Crystal record: Sr2Bi3 (Immm)

The starting structure is a calculated one from the Alexandria database (agm002189300).

How was it computed?
The geometry is from PBEsol (our DFT code, 420 eV cutoff) under symmetry constraints. Single-point runs followed with the hybrid HSE06 (our DFT code). Values from the machine-learned potential PET-MAD-S 1.6 and r2SCAN (our DFT code) follow a separate relaxation.

Computing times, on virtual CPUs of a shared Intel Xeon server
Method | k-points | One run
PBEsol (our DFT code) | 6×6×10 | 53 s on 1 CPU
MS0 (VASP) | 6×6×10 | not given
r2SCAN (our DFT code) | 6×6×10 | 59 s on 1 CPU
HSE12s (our DFT code) | 6×6×10 | 69 s on 8 CPUs
HSE06 (our DFT code) | 6×6×10 | 65 s on 8 CPUs
PET-MAD-S 1.6 | n/a | under 1 s on 1 CPU
One run is the wall time to compute the 5-atom cell from scratch, at fixed geometry with those k-points, plus any analysis of its bands, orbitals and charges, which differs between methods.

HSE06 tends to make a metal's bands too wide and its moments too large, so a GGA is often nearer to measurement. The density of states is a broadened average over interpolated bands, and can be 20% or more from the value at the Fermi level itself.

Where are the atoms?
data_Sr2Bi3
_symmetry_space_group_name_H-M 'Immm'
_symmetry_Int_Tables_number 71
_cell_length_a 4.561
_cell_length_b 7.922
_cell_length_c 9.522
_cell_angle_alpha 90
_cell_angle_beta 90
_cell_angle_gamma 90
loop_
_atom_site_label
_atom_site_fract_x
_atom_site_fract_y
_atom_site_fract_z
Sr1 0 0 0.2763
Bi1 0.5 0 0
Bi2 0 0.2969 0

What does the calculation predict?
Property | PBEsol | HSE06 | PET-MAD-S 1.6 | r2SCAN
Formation energy (eV/atom) | −0.739 | n/a | −0.857 | −0.833
Volume per atom (Å³) | 34.40 | n/a | 35.78 | 35.73
Bulk modulus (GPa) | 38 | n/a | 37 | 38
Density of states at E_F (states/eV per atom) | 0.48 | 0.39 | n/a | 0.46
Shear modulus (GPa) | 18 | n/a | 19 | 18
Debye temperature from elasticity (K) | 156 | n/a | 162 | 157
Highest phonon at Γ (cm⁻¹) | 127 | n/a | 121 | 125

It has no band gap in PBEsol, and the states at the Fermi level are mainly Bi p. It has none in HSE12s or HSE06 either.

What is known of its stability?
At 0 K, PBEsol finds no imaginary vibration at the zone centre.